Crystal record: In2Al3GaSb2As4 (C2)

This crystal was derived from InAl2PAs2 (Imm2; itself made from AlAs by substitution) by replacing P by Sb, then replacing 25% of the Al by Ga in an ordered pattern.

r2SCAN: meta-GGA DFT (VASP), gave the structure
HSE06: hybrid DFT (VASP), at the r2SCAN geometry
PBEsol: plane-wave DFT (GPAW), relaxed for itself

Computing times, on virtual CPUs of a shared Intel Xeon server
Method | k-points | One run
r2SCAN (VASP) | 4×4×4 | not given
r2SCAN (GPAW) | 4×4×4 | 7.7 min on 8 CPUs
PBEsol (GPAW) | 4×4×4 | 2.7 min on 4 CPUs
HSE06 (VASP) | 3×2×3 | not given
One run is the wall time to compute the 12-atom cell from scratch, at fixed geometry with those k-points, plus any analysis of its bands, orbitals and charges, which differs between methods.

The crystal is monoclinic (C2). Its primitive cell in extended XYZ format, in Å:
12
Lattice="4.2382 4.2066 0 4.2376 -4.2059 0 -2.1191 -2.1033 -8.9869" pbc="T T T"
Ga 0 0 -0.07
Al 4.238 0 -0.063
Al 2.119 2.103 -2.78
Al 2.119 -2.103 -2.779
Sb 4.239 2.103 -4.345
Sb 4.237 -2.102 -4.345
As 2.124 0 -1.418
As 6.352 0 -1.418
As 2.119 -0.002 -7.713
As 2.119 -4.204 -7.713
In 4.238 0 -6.146
In 0 0 -6.145

In has 2 As at 2.64 and 2 Sb at 2.77 Å; Ga has 4 As at 2.50 to 2.52 Å.

Property | r2SCAN | HSE06 | PBEsol
Band gap (eV) | 0.72 | 1.02 | 0.32
Formation energy (eV/atom) | −0.384 | n/a | −0.224
Volume per atom (Å³) | 26.70 | n/a | 26.48
Harmonic-mean electron mass (m_e) | 0.070 | n/a | 0.039
Harmonic-mean hole mass (m_e) | 0.14 | n/a | 0.08

In r2SCAN the gap is direct in this ordered cell; the valence edge is mainly Sb p and As p.

At 0 K, the machine-learned potential PET-OMAD-S+D3(BJ) finds no imaginary vibration in a supercell of 48 atoms. Its r2SCAN energy of mixing from InAl2SbAs2 and InGa2SbAs2 in the Imm2 structure is +8 meV/atom.